Relaxed structures: WN

The amount of B in WN was varied, by putting it in place of one N atom in cells of 54, 36 and 16 atoms. In each cell the atoms and the lattice relaxed.

WN (P-6m2), relaxed in WC (Quantum ESPRESSO):
{"group": "P-6m2", "cell": {"a": 2.851, "c": 2.889}, "sites": [["N", "1b", 0, 0, 0.5], ["W", "1e", "2/3", "1/3", 0]]}

WN (P-6m2), relaxed in LAK (VASP):
{"group": "P-6m2", "cell": {"a": 2.872, "c": 2.935}, "sites": [["N", "1b", 0, 0, 0.5], ["W", "1e", "2/3", "1/3", 0]]}

B substituting for N in WN (P-6m2), 3.7% B, relaxed in r2SCAN (our DFT code):
{"group": "P-6m2", "cell": {"a": 8.584, "c": 8.644}, "sites": [["B", "1a", 0, 0, 0], ["N", "1c", "1/3", "2/3", 0], ["N", "1e", "2/3", "1/3", 0], ["N", "2g", 0, 0, 0.3328], ["N", "2h", "1/3", "2/3", 0.3331], ["N", "2i", "2/3", "1/3", 0.333], ["N", "6l", 0.3361, 0.0011, 0], ["N", "12o", 0.0016, 0.3341, 0.3334], ["W", "3k", 0.2223, 0.4445, 0.5], ["W", "3k", 0.2229, 0.1115, 0.5], ["W", "3k", 0.5547, 0.1095, 0.5], ["W", "6n", 0.2227, 0.4455, 0.1669], ["W", "6n", 0.2237, 0.1119, 0.166], ["W", "6n", 0.5557, 0.1114, 0.167]]}

B substituting for N in WN (P-6m2), 3.7% B, relaxed in PBEsol (our DFT code):
{"group": "P-6m2", "cell": {"a": 8.552, "c": 8.603}, "sites": [["B", "1a", 0, 0, 0], ["N", "1c", "1/3", "2/3", 0], ["N", "1e", "2/3", "1/3", 0], ["N", "2g", 0, 0, 0.3328], ["N", "2h", "1/3", "2/3", 0.333], ["N", "2i", "2/3", "1/3", 0.333], ["N", "6l", 0.3356, 0.001, 0], ["N", "12o", 0.0017, 0.3343, 0.3334], ["W", "3k", 0.2224, 0.4448, 0.5], ["W", "3k", 0.2228, 0.1114, 0.5], ["W", "3k", 0.555, 0.1101, 0.5], ["W", "6n", 0.2226, 0.4452, 0.1668], ["W", "6n", 0.2244, 0.1122, 0.1666], ["W", "6n", 0.5556, 0.1111, 0.1669]]}

B substituting for N in WN (P-6m2), 3.7% B, relaxed in HSE06 (our DFT code):
{"group": "P-6m2", "cell": {"a": 8.547, "c": 8.594}, "sites": [["B", "1a", 0, 0, 0], ["N", "1c", "1/3", "2/3", 0], ["N", "1e", "2/3", "1/3", 0], ["N", "2g", 0, 0, 0.3325], ["N", "2h", "1/3", "2/3", 0.3331], ["N", "2i", "2/3", "1/3", 0.3326], ["N", "6l", 0.3359, 0.0011, 0], ["N", "12o", 0.0018, 0.3342, 0.3331], ["W", "3k", 0.2223, 0.4447, 0.5], ["W", "3k", 0.2234, 0.1117, 0.5], ["W", "3k", 0.5547, 0.1094, 0.5], ["W", "6n", 0.2229, 0.4458, 0.1669], ["W", "6n", 0.2241, 0.112, 0.1665], ["W", "6n", 0.5557, 0.1114, 0.167]]}

B substituting for N in WN (P-6m2), 5.56% B, relaxed in r2SCAN (our DFT code):
{"group": "R3m", "cell": {"a": 8.595, "c": 17.265}, "sites": [["B", "3a", 0, 0, 0.1942], ["N", "3a", 0, 0, 0.0284], ["N", "3a", 0, 0, 0.3608], ["N", "3a", 0, 0, 0.5288], ["N", "3a", 0, 0, 0.6966], ["N", "3a", 0, 0, 0.8631], ["N", "18c", 0.0007, 0.3323, 0.3607], ["N", "18c", 0.0021, 0.3342, 0.5274], ["W", "9b", 0.2211, 0.1105, 0.4442], ["W", "9b", 0.2213, 0.4426, 0.7781], ["W", "9b", 0.2216, 0.4432, 0.9441], ["W", "9b", 0.2219, 0.1109, 0.6111], ["W", "9b", 0.222, 0.4441, 0.6112], ["W", "9b", 0.2221, 0.4443, 0.4444]]}

B substituting for N in WN (P-6m2), 5.56% B, relaxed in PBEsol (our DFT code):
{"group": "R3m", "cell": {"a": 8.561, "c": 17.195}, "sites": [["B", "3a", 0, 0, 0.1942], ["N", "3a", 0, 0, 0.0281], ["N", "3a", 0, 0, 0.3604], ["N", "3a", 0, 0, 0.5279], ["N", "3a", 0, 0, 0.6955], ["N", "3a", 0, 0, 0.8623], ["N", "18c", 0.0008, 0.335, 0.0277], ["N", "18c", 0.0018, 0.3342, 0.5277], ["W", "9b", 0.221, 0.442, 0.7779], ["W", "9b", 0.2214, 0.4427, 0.9443], ["W", "9b", 0.2215, 0.1108, 0.4442], ["W", "9b", 0.2218, 0.1109, 0.611], ["W", "9b", 0.222, 0.4441, 0.6112], ["W", "9b", 0.2222, 0.4443, 0.4444]]}

B substituting for N in WN (P-6m2), 5.56% B, relaxed in HSE06 (our DFT code):
{"group": "R3m", "cell": {"a": 8.555, "c": 17.218}, "sites": [["B", "3a", 0, 0, 0.1951], ["N", "3a", 0, 0, 0.0326], ["N", "3a", 0, 0, 0.3629], ["N", "3a", 0, 0, 0.5343], ["N", "3a", 0, 0, 0.7024], ["N", "3a", 0, 0, 0.8688], ["N", "18c", 0.0005, 0.332, 0.3589], ["N", "18c", 0.0014, 0.3336, 0.5255], ["W", "9b", 0.2196, 0.1098, 0.4438], ["W", "9b", 0.2205, 0.4411, 0.9441], ["W", "9b", 0.2207, 0.4414, 0.6113], ["W", "9b", 0.2212, 0.4424, 0.2775], ["W", "9b", 0.2216, 0.4431, 0.7782], ["W", "9b", 0.2217, 0.4433, 0.4443]]}

B substituting for N in WN (P-6m2), 12.5% B, relaxed in r2SCAN (our DFT code):
{"group": "P-6m2", "cell": {"a": 5.758, "c": 5.73}, "sites": [["B", "1a", 0, 0, 0], ["N", "1b", 0, 0, 0.5], ["N", "3j", 0.5017, 0.0034, 0], ["N", "3k", 0.0068, 0.5034, 0.5], ["W", "2h", "1/3", "2/3", 0.2491], ["W", "6n", 0.3341, 0.167, 0.2494]]}

B substituting for N in WN (P-6m2), 12.5% B, relaxed in PBEsol (our DFT code):
{"group": "P-6m2", "cell": {"a": 5.733, "c": 5.709}, "sites": [["B", "1a", 0, 0, 0], ["N", "1b", 0, 0, 0.5], ["N", "3j", 0.5016, 0.0031, 0], ["N", "3k", 0.0071, 0.5035, 0.5], ["W", "2h", "1/3", "2/3", 0.2488], ["W", "6n", 0.3356, 0.1678, 0.2501]]}

B substituting for N in WN (P-6m2), 12.5% B, relaxed in WC (Quantum ESPRESSO):
{"group": "P-6m2", "cell": {"a": 5.752, "c": 5.73}, "sites": [["B", "1a", 0, 0, 0], ["N", "1b", 0, 0, 0.5], ["N", "3j", 0.5016, 0.0031, 0], ["N", "3k", 0.007, 0.5035, 0.5], ["W", "2h", "1/3", "2/3", 0.2488], ["W", "6n", 0.3352, 0.1676, 0.2499]]}

B substituting for N in WN (P-6m2), 12.5% B, relaxed in LAK (VASP):
{"group": "P-6m2", "cell": {"a": 5.808, "c": 5.795}, "sites": [["B", "1a", 0, 0, 0], ["N", "1b", 0, 0, 0.5], ["N", "3j", 0.5018, 0.0037, 0], ["N", "3k", 0.0065, 0.5033, 0.5], ["W", "2h", "1/3", "2/3", 0.2489], ["W", "6n", 0.3314, 0.1657, 0.2481]]}

B substituting for N in WN (P-6m2), 12.5% B, relaxed in HSE06 (our DFT code):
{"group": "P-6m2", "cell": {"a": 5.734, "c": 5.699}, "sites": [["B", "1a", 0, 0, 0], ["N", "1b", 0, 0, 0.5], ["N", "3j", 0.5017, 0.0033, 0], ["N", "3k", 0.0069, 0.5034, 0.5], ["W", "2h", "1/3", "2/3", 0.2491], ["W", "6n", 0.335, 0.1675, 0.2499]]}
